Relaxed structures: Sc4RuCu2Ga

In Sc4RuCu2Ga, one Ga atom in 4 was replaced by Si, Ge or Sn. All runs used one cell of 32 atoms, in which the atoms and the lattice relaxed.

Sc4RuCu2Ga (R-3m), relaxed in BEEF-vdW (VASP):
{"group": "R-3m", "cell": {"a": 4.637, "c": 22.776}, "sites": [["Cu", "6c", 0, 0, 0.2481], ["Ga", "3b", 0, 0, 0.5], ["Ru", "3a", 0, 0, 0], ["Sc", "6c", 0, 0, 0.1202], ["Sc", "6c", 0, 0, 0.3714]]}

Sc4RuCu2Ga (R-3m), relaxed in HSE06 (our DFT code):
{"group": "R-3m", "cell": {"a": 4.611, "c": 22.758}, "sites": [["Cu", "6c", 0, 0, 0.2491], ["Ga", "3b", 0, 0, 0.5], ["Ru", "3a", 0, 0, 0], ["Sc", "6c", 0, 0, 0.1197], ["Sc", "6c", 0, 0, 0.3709]]}

Sc4RuCu2Ga (R-3m), relaxed in HISS (our DFT code):
{"group": "R-3m", "cell": {"a": 4.602, "c": 22.785}, "sites": [["Cu", "6c", 0, 0, 0.2505], ["Ga", "3b", 0, 0, 0.5], ["Ru", "3a", 0, 0, 0], ["Sc", "6c", 0, 0, 0.1201], ["Sc", "6c", 0, 0, 0.3711]]}

Si substituting for Ga in Sc4RuCu2Ga (R-3m), 1 in 4, relaxed in r2SCAN (our DFT code):
{"group": "R-3m", "cell": {"a": 9.176, "c": 22.606}, "sites": [["Cu", "6c", 0, 0, 0.2509], ["Cu", "18h", 0.0034, 0.5017, 0.2497], ["Ga", "9e", 0, 0.5, 0], ["Ru", "3b", 0, 0, 0.5], ["Ru", "9d", 0, 0.5, 0.5], ["Sc", "6c", 0, 0, 0.1277], ["Sc", "6c", 0, 0, 0.3794], ["Sc", "18h", 0.001, 0.5005, 0.8716], ["Sc", "18h", 0.0031, 0.5015, 0.6209], ["Si", "3a", 0, 0, 0]]}

Si substituting for Ga in Sc4RuCu2Ga (R-3m), 1 in 4, relaxed in PBEsol (our DFT code):
{"group": "R-3m", "cell": {"a": 9.103, "c": 22.379}, "sites": [["Cu", "6c", 0, 0, 0.2519], ["Cu", "18h", 0.0028, 0.5014, 0.251], ["Ga", "9e", 0, 0.5, 0], ["Ru", "3b", 0, 0, 0.5], ["Ru", "9d", 0, 0.5, 0.5], ["Sc", "6c", 0, 0, 0.1276], ["Sc", "6c", 0, 0, 0.3795], ["Sc", "18h", 0.001, 0.5005, 0.8715], ["Sc", "18h", 0.003, 0.5015, 0.6208], ["Si", "3a", 0, 0, 0]]}

Si substituting for Ga in Sc4RuCu2Ga (R-3m), 1 in 4, relaxed in BEEF-vdW (VASP):
{"group": "R-3m", "cell": {"a": 9.25, "c": 22.754}, "sites": [["Cu", "6c", 0, 0, 0.252], ["Cu", "18h", 0.0036, 0.5018, 0.2506], ["Ga", "9e", 0, 0.5, 0], ["Ru", "3b", 0, 0, 0.5], ["Ru", "9d", 0, 0.5, 0.5], ["Sc", "6c", 0, 0, 0.1273], ["Sc", "6c", 0, 0, 0.3795], ["Sc", "18h", 0.0014, 0.5007, 0.8716], ["Sc", "18h", 0.0041, 0.5021, 0.621], ["Si", "3a", 0, 0, 0]]}

Si substituting for Ga in Sc4RuCu2Ga (R-3m), 1 in 4, relaxed in r2SCAN+SOC (our DFT code):
{"group": "R-3m", "cell": {"a": 9.175, "c": 22.608}, "sites": [["Cu", "6c", 0, 0, 0.2509], ["Cu", "18h", 0.0034, 0.5017, 0.2497], ["Ga", "9e", 0, 0.5, 0], ["Ru", "3b", 0, 0, 0.5], ["Ru", "9d", 0, 0.5, 0.5], ["Sc", "6c", 0, 0, 0.1277], ["Sc", "6c", 0, 0, 0.3794], ["Sc", "18h", 0.0011, 0.5005, 0.8716], ["Sc", "18h", 0.003, 0.5015, 0.6209], ["Si", "3a", 0, 0, 0]]}

Si substituting for Ga in Sc4RuCu2Ga (R-3m), 1 in 4, relaxed in HSE06 (our DFT code):
{"group": "R-3m", "cell": {"a": 9.202, "c": 22.752}, "sites": [["Cu", "6c", 0, 0, 0.2489], ["Cu", "18h", 0.0041, 0.502, 0.7494], ["Ga", "9d", 0, 0.5, 0.5], ["Ru", "3a", 0, 0, 0], ["Ru", "9e", 0, 0.5, 0], ["Sc", "6c", 0, 0, 0.1199], ["Sc", "6c", 0, 0, 0.3719], ["Sc", "18h", 0.0011, 0.5006, 0.3711], ["Sc", "18h", 0.0037, 0.5018, 0.1204], ["Si", "3b", 0, 0, 0.5]]}

Si substituting for Ga in Sc4RuCu2Ga (R-3m), 1 in 4, relaxed in HISS (our DFT code):
{"group": "R-3m", "cell": {"a": 9.182, "c": 22.79}, "sites": [["Cu", "6c", 0, 0, 0.2498], ["Cu", "18h", 0.0043, 0.5021, 0.2478], ["Ga", "9e", 0, 0.5, 0], ["Ru", "3b", 0, 0, 0.5], ["Ru", "9d", 0, 0.5, 0.5], ["Sc", "6c", 0, 0, 0.128], ["Sc", "6c", 0, 0, 0.3797], ["Sc", "18h", 0.001, 0.5005, 0.8714], ["Sc", "18h", 0.0037, 0.5019, 0.6207], ["Si", "3a", 0, 0, 0]]}

Ge substituting for Ga in Sc4RuCu2Ga (R-3m), 1 in 4, relaxed in r2SCAN (our DFT code):
{"group": "R-3m", "cell": {"a": 9.185, "c": 22.635}, "sites": [["Cu", "6c", 0, 0, 0.2491], ["Cu", "18h", 0.0053, 0.5026, 0.7492], ["Ga", "9d", 0, 0.5, 0.5], ["Ge", "3b", 0, 0, 0.5], ["Ru", "3a", 0, 0, 0], ["Ru", "9e", 0, 0.5, 0], ["Sc", "6c", 0, 0, 0.1207], ["Sc", "6c", 0, 0, 0.3718], ["Sc", "18h", 0.0008, 0.5004, 0.3716], ["Sc", "18h", 0.0014, 0.5007, 0.1206]]}

Ge substituting for Ga in Sc4RuCu2Ga (R-3m), 1 in 4, relaxed in PBEsol (our DFT code):
{"group": "R-3m", "cell": {"a": 9.113, "c": 22.404}, "sites": [["Cu", "6c", 0, 0, 0.2519], ["Cu", "18h", 0.0046, 0.5023, 0.2506], ["Ga", "9e", 0, 0.5, 0], ["Ge", "3a", 0, 0, 0], ["Ru", "3b", 0, 0, 0.5], ["Ru", "9d", 0, 0.5, 0.5], ["Sc", "6c", 0, 0, 0.1282], ["Sc", "6c", 0, 0, 0.3794], ["Sc", "18h", 0.0007, 0.5004, 0.8715], ["Sc", "18h", 0.0013, 0.5007, 0.6205]]}

Ge substituting for Ga in Sc4RuCu2Ga (R-3m), 1 in 4, relaxed in BEEF-vdW (VASP):
{"group": "R-3m", "cell": {"a": 9.264, "c": 22.788}, "sites": [["Cu", "6c", 0, 0, 0.2519], ["Cu", "18h", 0.0046, 0.5023, 0.2504], ["Ga", "9e", 0, 0.5, 0], ["Ge", "3a", 0, 0, 0], ["Ru", "3b", 0, 0, 0.5], ["Ru", "9d", 0, 0.5, 0.5], ["Sc", "6c", 0, 0, 0.1281], ["Sc", "6c", 0, 0, 0.3794], ["Sc", "18h", 0.0008, 0.5004, 0.8715], ["Sc", "18h", 0.0014, 0.5007, 0.6205]]}

Ge substituting for Ga in Sc4RuCu2Ga (R-3m), 1 in 4, relaxed in r2SCAN+SOC (our DFT code):
{"group": "R-3m", "cell": {"a": 9.184, "c": 22.638}, "sites": [["Cu", "6c", 0, 0, 0.2509], ["Cu", "18h", 0.0053, 0.5027, 0.2492], ["Ga", "9e", 0, 0.5, 0], ["Ge", "3a", 0, 0, 0], ["Ru", "3b", 0, 0, 0.5], ["Ru", "9d", 0, 0.5, 0.5], ["Sc", "6c", 0, 0, 0.1282], ["Sc", "6c", 0, 0, 0.3793], ["Sc", "18h", 0.0008, 0.5004, 0.8716], ["Sc", "18h", 0.0014, 0.5007, 0.6206]]}

Ge substituting for Ga in Sc4RuCu2Ga (R-3m), 1 in 4, relaxed in HSE06 (our DFT code):
{"group": "R-3m", "cell": {"a": 9.211, "c": 22.784}, "sites": [["Cu", "6c", 0, 0, 0.249], ["Cu", "18h", 0.0053, 0.5026, 0.7491], ["Ga", "9d", 0, 0.5, 0.5], ["Ge", "3b", 0, 0, 0.5], ["Ru", "3a", 0, 0, 0], ["Ru", "9e", 0, 0.5, 0], ["Sc", "6c", 0, 0, 0.1201], ["Sc", "6c", 0, 0, 0.3712], ["Sc", "18h", 0.0006, 0.5003, 0.3711], ["Sc", "18h", 0.0016, 0.5008, 0.12]]}

Ge substituting for Ga in Sc4RuCu2Ga (R-3m), 1 in 4, relaxed in HISS (our DFT code):
{"group": "R-3m", "cell": {"a": 9.191, "c": 22.824}, "sites": [["Cu", "6c", 0, 0, 0.2503], ["Cu", "18h", 0.0056, 0.5028, 0.7475], ["Ga", "9d", 0, 0.5, 0.5], ["Ge", "3b", 0, 0, 0.5], ["Ru", "3a", 0, 0, 0], ["Ru", "9e", 0, 0.5, 0], ["Sc", "6c", 0, 0, 0.1204], ["Sc", "6c", 0, 0, 0.3714], ["Sc", "18h", 0.0005, 0.5002, 0.3713], ["Sc", "18h", 0.0017, 0.5009, 0.1204]]}

Sn substituting for Ga in Sc4RuCu2Ga (R-3m), 1 in 4, relaxed in r2SCAN (our DFT code):
{"group": "R-3m", "cell": {"a": 9.232, "c": 22.738}, "sites": [["Cu", "6c", 0, 0, 0.2493], ["Cu", "18h", 0.0003, 0.5001, 0.2493], ["Ga", "9d", 0, 0.5, 0.5], ["Ru", "3a", 0, 0, 0], ["Ru", "9e", 0, 0.5, 0], ["Sc", "6c", 0, 0, 0.1202], ["Sc", "6c", 0, 0, 0.3686], ["Sc", "18h", 0.0023, 0.5012, 0.6288], ["Sc", "18h", 0.0087, 0.5043, 0.8811], ["Sn", "3b", 0, 0, 0.5]]}

Sn substituting for Ga in Sc4RuCu2Ga (R-3m), 1 in 4, relaxed in PBEsol (our DFT code):
{"group": "R-3m", "cell": {"a": 9.158, "c": 22.509}, "sites": [["Cu", "6c", 0, 0, 0.2518], ["Cu", "18h", 0.0003, 0.5001, 0.748], ["Ga", "9e", 0, 0.5, 0], ["Ru", "3b", 0, 0, 0.5], ["Ru", "9d", 0, 0.5, 0.5], ["Sc", "6c", 0, 0, 0.1314], ["Sc", "6c", 0, 0, 0.3799], ["Sc", "18h", 0.0022, 0.5011, 0.1289], ["Sc", "18h", 0.0083, 0.5042, 0.3812], ["Sn", "3a", 0, 0, 0]]}

Sn substituting for Ga in Sc4RuCu2Ga (R-3m), 1 in 4, relaxed in BEEF-vdW (VASP):
{"group": "R-3m", "cell": {"a": 9.311, "c": 22.897}, "sites": [["Cu", "6c", 0, 0, 0.2484], ["Cu", "18h", 0.0001, 0.5, 0.2482], ["Ga", "9d", 0, 0.5, 0.5], ["Ru", "3a", 0, 0, 0], ["Ru", "9e", 0, 0.5, 0], ["Sc", "6c", 0, 0, 0.1201], ["Sc", "6c", 0, 0, 0.3686], ["Sc", "18h", 0.0021, 0.5011, 0.6288], ["Sc", "18h", 0.0085, 0.5042, 0.8812], ["Sn", "3b", 0, 0, 0.5]]}

Sn substituting for Ga in Sc4RuCu2Ga (R-3m), 1 in 4, relaxed in r2SCAN+SOC (our DFT code):
{"group": "R-3m", "cell": {"a": 9.231, "c": 22.738}, "sites": [["Cu", "6c", 0, 0, 0.2493], ["Cu", "18h", 0.0003, 0.5001, 0.2493], ["Ga", "9d", 0, 0.5, 0.5], ["Ru", "3a", 0, 0, 0], ["Ru", "9e", 0, 0.5, 0], ["Sc", "6c", 0, 0, 0.1202], ["Sc", "6c", 0, 0, 0.3687], ["Sc", "18h", 0.0023, 0.5011, 0.6288], ["Sc", "18h", 0.0086, 0.5043, 0.8811], ["Sn", "3b", 0, 0, 0.5]]}

Sn substituting for Ga in Sc4RuCu2Ga (R-3m), 1 in 4, relaxed in HSE06 (our DFT code):
{"group": "R-3m", "cell": {"a": 9.258, "c": 22.885}, "sites": [["Cu", "6c", 0, 0, 0.2495], ["Cu", "18h", 0, 0.5, 0.2495], ["Ga", "9d", 0, 0.5, 0.5], ["Ru", "3a", 0, 0, 0], ["Ru", "9e", 0, 0.5, 0], ["Sc", "6c", 0, 0, 0.1198], ["Sc", "6c", 0, 0, 0.3684], ["Sc", "18h", 0.0021, 0.5011, 0.6293], ["Sc", "18h", 0.0083, 0.5042, 0.8816], ["Sn", "3b", 0, 0, 0.5]]}

Sn substituting for Ga in Sc4RuCu2Ga (R-3m), 1 in 4, relaxed in HISS (our DFT code):
{"group": "R-3m", "cell": {"a": 9.24, "c": 22.919}, "sites": [["Cu", "6c", 0, 0, 0.2488], ["Cu", "18h", 0.0004, 0.5002, 0.7511], ["Ga", "9e", 0, 0.5, 0], ["Ru", "3b", 0, 0, 0.5], ["Ru", "9d", 0, 0.5, 0.5], ["Sc", "6c", 0, 0, 0.1314], ["Sc", "6c", 0, 0, 0.3799], ["Sc", "18h", 0.0022, 0.5011, 0.1291], ["Sc", "18h", 0.0087, 0.5043, 0.3813], ["Sn", "3a", 0, 0, 0]]}
